Relaxed structures: LaAgZnAs2

Films of LaAgZnAs2 with (11-20) faces were cut to different thicknesses. Each has the bulk's composition, and bare surfaces. The in-plane lattice was held at the bulk's, and all atoms relaxed.

The (11-20) surface of LaAgZnAs2 (P3m1), 4.3 Å film, relaxed in PBEsol (VASP):
10
Lattice="6.9015 0 0 0 7.4304 0 0 0 15.1452" pbc="T T F"
As 5.183 3.661 6.299
As 1.653 6.195 6.52
La 6.788 1.156 6.699
Ag 4.343 6.051 6.789
Zn 2.738 3.99 7.027
Zn 2.738 0.274 8.118
Ag 4.343 2.336 8.356
La 6.788 4.871 8.447
As 1.653 2.48 8.625
As 5.183 7.376 8.846

The (11-20) surface of LaAgZnAs2 (P3m1), 6.4 Å film, relaxed in PBEsol (VASP):
15
Lattice="6.9015 0 0 0 7.4304 0 0 0 17.2904" pbc="T T F"
As 5.124 3.652 6.286
La 6.85 1.212 6.536
As 1.692 6.177 6.475
Ag 4.313 6.095 6.828
Zn 2.778 3.965 6.952
As 5.287 0.131 8.645
As 1.676 2.36 8.645
Ag 4.492 2.584 8.645
La 6.814 4.911 8.645
Zn 2.33 7.257 8.645
Zn 2.778 3.965 10.339
Ag 4.313 6.095 10.463
La 6.85 1.212 10.754
As 1.692 6.177 10.815
As 5.124 3.652 11.004

The (11-20) surface of LaAgZnAs2 (P3m1), 8.6 Å film, relaxed in PBEsol (VASP):
20
Lattice="6.9015 0 0 0 7.4304 0 0 0 19.4356" pbc="T T F"
As 5.122 3.599 6.29
As 1.725 6.225 6.524
La 6.843 1.207 6.635
Ag 4.356 6.058 6.683
Zn 2.778 3.988 7.025
La 6.788 4.926 8.51
As 5.164 0.033 8.64
Ag 4.434 2.509 8.616
Zn 2.517 7.408 8.582
As 1.683 2.438 8.677
As 5.164 3.748 10.796
As 1.683 6.153 10.758
Ag 4.434 6.225 10.82
La 6.788 1.21 10.925
Zn 2.517 3.693 10.854
Zn 2.778 0.273 12.411
Ag 4.356 2.343 12.752
La 6.843 4.922 12.8
As 1.725 2.51 12.911
As 5.122 7.314 13.145
